Computed properties of NaAg2AlCl6 (Fm-3m)

This crystal was derived from NaAg2AlF6 (Fm-3m) by replacing F by Cl.

How was it computed?
We optimised the atoms and lattice with plane-wave HSE06 in VASP, keeping the symmetry. For comparison we relaxed it with r2SCAN (VASP), the machine-learned potential PET-MAD-S 1.6 and MS-B86bl (VASP).

Computing times, on virtual CPUs of a shared AMD EPYC server
Method | k-points | One run
HSE06 (VASP) | 3×3×3 | 4.1 min on 4 CPUs
r2SCAN (VASP) | 4×4×4 | 3 min on 1 CPU
MS-B86bl (VASP) | 4×4×4 | 3.3 min on 1 CPU
r2SCANh (VASP) | 3×3×3 | 2.5 min on 6 CPUs
HSE06+BSE (VASP) | 5×5×5 | 15 min on 16 CPUs
PET-MAD-S 1.6 | n/a | under 1 s on 1 CPU
One run is the wall time to compute the 10-atom cell from scratch, at fixed geometry with those k-points, plus any analysis of its bands, orbitals and charges, which differs between methods. Semilocal runs correct the energies, forces and stresses of HSE06 (VASP) for a coarse k-mesh, and a single run's time leaves them out. The time of a method with +BSE in its name includes its semilocal bands and screening, but not the run whose gap it borrows.

A machine-learned potential finds that this structure, once disturbed, distorts and gains at least 212 meV per atom. MS-B86bl is a meta-GGA “made simple”, meant for molecules on metals. MS-B86bl typically makes a semiconductor's gap 0.8 eV too narrow. The HSE06 k-mesh is coarse, which can put its gap about 0.05 eV off.

What does the calculation predict?
Property | HSE06 | r2SCAN | PET-MAD-S 1.6 | MS-B86bl
Band gap (eV) | 3.08 | 2.18 | n/a | 2.14
Formation energy (eV/atom) | −1.064 | −1.147 | −1.160 | −0.850
Volume per atom (Å³) | 23.88 | 22.97 | 23.05 | 25.06
Harmonic-mean electron mass (m_e) | 0.418 | 0.405 | n/a | 0.444
Harmonic-mean hole mass (m_e) | n/a | 1.48 | n/a | n/a

In HSE06 the gap is indirect; the conduction edge is mainly Ag s. Excitons were added by the Bethe-Salpeter equation (HSE06+BSE, in VASP), on r2SCAN bands moved rigidly to the gap of HSE06. In tests, such excitons' binding energies lay 10 to 90% above those of published calculations. The ions are held still. In a polar crystal their screening weakens the real binding, at times severalfold if it is well under 1 eV. In HSE06+BSE, the lowest direct exciton's binding energy is 0.82 eV. The binding energy counts from the smallest direct gap, and that exciton is dark or weak.

What is known of its stability?
At 0 K, PET-MAD-S 1.6 finds it unstable, with imaginary vibration at the zone centre (down to 134i cm⁻¹).

Where are the atoms?
data_NaAg2AlCl6
_symmetry_space_group_name_H-M 'Fm-3m'
_symmetry_Int_Tables_number 225
_cell_length_a 9.849
_cell_length_b 9.849
_cell_length_c 9.849
_cell_angle_alpha 90
_cell_angle_beta 90
_cell_angle_gamma 90
loop_
_atom_site_label
_atom_site_fract_x
_atom_site_fract_y
_atom_site_fract_z
Cl1 0 0 0.2667
Na1 0 0 0
Al1 0 0 0.5
Ag1 0.25 0.25 0.25

Na has 6 Cl at 2.63 Å; Al has 6 Cl at 2.30 Å.